Computed properties of Cu2OF2 (C2/m)

Cu2OF2 was built from Sn2OF2 (C2/m) by replacing Sn by Cu.

The geometry is from rev-vdW-DF2 (VASP, 520 eV cutoff) under symmetry constraints.

Computing times, on virtual CPUs of a shared server
Method | k-points | One run
rev-vdW-DF2 (VASP) | 5×5×6 | 4.1 min on 12 CPUs
PBE0 (VASP) | 3×3×3 | 7.3 min on 8 CPUs
One run is the wall time to compute the 10-atom cell from scratch, at fixed geometry with those k-points, plus any analysis of its bands, orbitals and charges, which differs between methods.

An atom moved by 1.5 Å as the cell relaxed, so its bonds may not be those that it was built with. The cell's proportions changed by 123% as it relaxed. A machine-learned potential finds that this structure, once disturbed, distorts and gains at least 72 meV per atom.

data_Cu2OF2
_symmetry_space_group_name_H-M 'C2/m'
_symmetry_Int_Tables_number 12
_cell_length_a 5.694
_cell_length_b 8.432
_cell_length_c 5.402
_cell_angle_alpha 90
_cell_angle_beta 115.27
_cell_angle_gamma 90
loop_
_atom_site_label
_atom_site_fract_x
_atom_site_fract_y
_atom_site_fract_z
O1 0.5108 0 0.2722
F1 0.019 0.1723 0.2626
Cu1 0 0.3321 0.5
Cu2 0.7546 0 0.0905

Cu has 2 F at 1.90 to 2.01 and 2 O at 1.89 to 2.01 Å.

Property | rev-vdW-DF2
Formation energy (eV/atom) | −1.190
Volume per atom (Å³) | 11.73

It has no band gap in rev-vdW-DF2. Local-orbital LDA in the program CP2K disagrees on the volume per atom, giving 10.85 Å³.